Relaxed structures: MgZnIn4O8

Hydrostatic pressure was applied to MgZnIn4O8. The atoms and the lattice relaxed at each pressure.

MgZnIn4O8 (F-43m), at 3 GPa, relaxed in PBE (GPAW):
{"group": "F-43m", "cell": {"a": 8.972}, "sites": [["In", "16e", 0.1254, 0.1254, 0.6254], ["Mg", "4a", 0, 0, 0], ["O", "16e", 0.1192, 0.1192, 0.3808], ["O", "16e", 0.1307, 0.1307, 0.8693], ["Zn", "4c", 0.25, 0.25, 0.25]]}

MgZnIn4O8 (F-43m), at 6 GPa, relaxed in PBE (GPAW):
{"group": "F-43m", "cell": {"a": 8.914}, "sites": [["In", "16e", 0.1254, 0.1254, 0.6254], ["Mg", "4a", 0, 0, 0], ["O", "16e", 0.1195, 0.1195, 0.3805], ["O", "16e", 0.1303, 0.1303, 0.8697], ["Zn", "4c", 0.25, 0.25, 0.25]]}

MgZnIn4O8 (F-43m), at 9 GPa, relaxed in PBE (GPAW):
{"group": "F-43m", "cell": {"a": 8.861}, "sites": [["In", "16e", 0.1254, 0.1254, 0.3746], ["Mg", "4a", 0, 0, 0], ["O", "16e", 0.1198, 0.1198, 0.6198], ["O", "16e", 0.13, 0.13, 0.13], ["Zn", "4d", 0.25, 0.25, 0.75]]}
